Relaxed structures: La2CuO4

In La2CuO4, one O atom in 20 (4-fold site) was replaced by P, Cl or Se. All runs used one cell of 35 atoms, in which the atoms and the lattice relaxed.

P substituting for O (4-fold site) in La2CuO4 (I4/mmm), 1 in 20, relaxed in r2SCAN:
{"group": "I-4", "cell": {"a": 8.986, "c": 12.911}, "sites": [["Cu", "2c", 0, 0.5, 0.25], ["Cu", "8g", 0.0908, 0.1919, 0.7492], ["La", "4f", 0, 0.5, 0.6114], ["La", "8g", 0.113, 0.2313, 0.1284], ["La", "8g", 0.118, 0.189, 0.3999], ["O", "2b", 0, 0, 0.5], ["O", "4e", 0, 0, 0.2751], ["O", "8g", 0.0726, 0.6902, 0.4956], ["O", "8g", 0.0835, 0.7661, 0.9996], ["O", "8g", 0.0895, 0.7006, 0.245], ["O", "8g", 0.1143, 0.6885, 0.7455], ["P", "2a", 0, 0, 0]]}

P substituting for O (4-fold site) in La2CuO4 (I4/mmm), 1 in 20, relaxed in PBEsol:
{"group": "I-4", "cell": {"a": 8.908, "c": 12.806}, "sites": [["Cu", "2c", 0, 0.5, 0.25], ["Cu", "8g", 0.0906, 0.1932, 0.7497], ["La", "4f", 0, 0.5, 0.6112], ["La", "8g", 0.1127, 0.2309, 0.1286], ["La", "8g", 0.1181, 0.1892, 0.4001], ["O", "2b", 0, 0, 0.5], ["O", "4e", 0, 0, 0.2752], ["O", "8g", 0.0735, 0.6905, 0.4954], ["O", "8g", 0.0829, 0.7663, 0.9995], ["O", "8g", 0.0917, 0.7017, 0.2439], ["O", "8g", 0.1111, 0.6887, 0.7451], ["P", "2a", 0, 0, 0]]}

P substituting for O (4-fold site) in La2CuO4 (I4/mmm), 1 in 20, relaxed in HSE06:
{"group": "I-4", "cell": {"a": 9.072, "c": 12.825}, "sites": [["Cu", "2d", 0, 0.5, 0.75], ["Cu", "8g", 0.0901, 0.8195, 0.2476], ["La", "4f", 0, 0.5, 0.1155], ["La", "8g", 0.117, 0.8139, 0.8997], ["La", "8g", 0.1202, 0.7652, 0.6246], ["O", "2a", 0, 0, 0], ["O", "4e", 0, 0, 0.2201], ["O", "8g", 0.0617, 0.3067, 0.7564], ["O", "8g", 0.0695, 0.3103, 0.9985], ["O", "8g", 0.0821, 0.2287, 0.5026], ["O", "8g", 0.135, 0.3201, 0.2471], ["P", "2b", 0, 0, 0.5]]}

Cl substituting for O (4-fold site) in La2CuO4 (I4/mmm), 1 in 20, relaxed in r2SCAN:
{"group": "I-4", "cell": {"a": 9.039, "c": 12.65}, "sites": [["Cl", "2b", 0, 0, 0.5], ["Cu", "2d", 0, 0.5, 0.75], ["Cu", "8g", 0.0939, 0.804, 0.2524], ["La", "4f", 0, 0.5, 0.102], ["La", "8g", 0.1058, 0.8024, 0.8996], ["La", "8g", 0.1141, 0.7755, 0.6133], ["O", "2a", 0, 0, 0], ["O", "4e", 0, 0, 0.2484], ["O", "8g", 0.0924, 0.2987, 0.75], ["O", "8g", 0.0951, 0.2991, 0.9977], ["O", "8g", 0.1004, 0.3003, 0.499], ["O", "8g", 0.1085, 0.3023, 0.2483]]}

Cl substituting for O (4-fold site) in La2CuO4 (I4/mmm), 1 in 20, relaxed in PBEsol:
{"group": "I-4", "cell": {"a": 8.96, "c": 12.535}, "sites": [["Cl", "2b", 0, 0, 0.5], ["Cu", "2d", 0, 0.5, 0.75], ["Cu", "8g", 0.0941, 0.8036, 0.2524], ["La", "4f", 0, 0.5, 0.1021], ["La", "8g", 0.1056, 0.8025, 0.8993], ["La", "8g", 0.1137, 0.7759, 0.6131], ["O", "2a", 0, 0, 0], ["O", "4e", 0, 0, 0.2484], ["O", "8g", 0.0928, 0.2981, 0.7499], ["O", "8g", 0.0947, 0.2991, 0.998], ["O", "8g", 0.1002, 0.2997, 0.4992], ["O", "8g", 0.1075, 0.302, 0.2484]]}

Cl substituting for O (4-fold site) in La2CuO4 (I4/mmm), 1 in 20, relaxed in HSE06:
{"group": "I-4", "cell": {"a": 9.044, "c": 12.592}, "sites": [["Cl", "2b", 0, 0, 0.5], ["Cu", "2d", 0, 0.5, 0.75], ["Cu", "8g", 0.0936, 0.8044, 0.2523], ["La", "4f", 0, 0.5, 0.1015], ["La", "8g", 0.1058, 0.8025, 0.9001], ["La", "8g", 0.1144, 0.7751, 0.6131], ["O", "2a", 0, 0, 0], ["O", "4e", 0, 0, 0.2478], ["O", "8g", 0.0916, 0.2994, 0.7504], ["O", "8g", 0.095, 0.2991, 0.9975], ["O", "8g", 0.1004, 0.3003, 0.4989], ["O", "8g", 0.1099, 0.3026, 0.2481]]}

Se substituting for O (4-fold site) in La2CuO4 (I4/mmm), 1 in 20, relaxed in r2SCAN:
{"group": "I-4", "cell": {"a": 9.057, "c": 12.76}, "sites": [["Cu", "2d", 0, 0.5, 0.75], ["Cu", "8g", 0.0925, 0.806, 0.2531], ["La", "4f", 0, 0.5, 0.1021], ["La", "8g", 0.1059, 0.8037, 0.9001], ["La", "8g", 0.1173, 0.7719, 0.6144], ["O", "2a", 0, 0, 0], ["O", "4e", 0, 0, 0.239], ["O", "8g", 0.0891, 0.2991, 0.7487], ["O", "8g", 0.0949, 0.2984, 0.9981], ["O", "8g", 0.1017, 0.3049, 0.498], ["O", "8g", 0.1117, 0.3034, 0.2477], ["Se", "2b", 0, 0, 0.5]]}

Se substituting for O (4-fold site) in La2CuO4 (I4/mmm), 1 in 20, relaxed in PBEsol:
{"group": "I-4", "cell": {"a": 8.978, "c": 12.632}, "sites": [["Cu", "2d", 0, 0.5, 0.75], ["Cu", "8g", 0.0924, 0.8056, 0.2534], ["La", "4f", 0, 0.5, 0.1026], ["La", "8g", 0.1066, 0.8043, 0.8997], ["La", "8g", 0.1172, 0.7714, 0.6155], ["O", "2a", 0, 0, 0], ["O", "4e", 0, 0, 0.2387], ["O", "8g", 0.0894, 0.2984, 0.7486], ["O", "8g", 0.0932, 0.299, 0.998], ["O", "8g", 0.1009, 0.3016, 0.4981], ["O", "8g", 0.111, 0.3037, 0.2479], ["Se", "2b", 0, 0, 0.5]]}

Se substituting for O (4-fold site) in La2CuO4 (I4/mmm), 1 in 20, relaxed in HSE06:
{"group": "I-4", "cell": {"a": 9.069, "c": 12.713}, "sites": [["Cu", "2d", 0, 0.5, 0.75], ["Cu", "8g", 0.0918, 0.8067, 0.2532], ["La", "4f", 0, 0.5, 0.1008], ["La", "8g", 0.1051, 0.8033, 0.901], ["La", "8g", 0.118, 0.7724, 0.6128], ["O", "2a", 0, 0, 0], ["O", "4e", 0, 0, 0.2385], ["O", "8g", 0.0867, 0.3011, 0.7496], ["O", "8g", 0.096, 0.2976, 0.9982], ["O", "8g", 0.1021, 0.3074, 0.498], ["O", "8g", 0.1144, 0.3038, 0.2473], ["Se", "2b", 0, 0, 0.5]]}
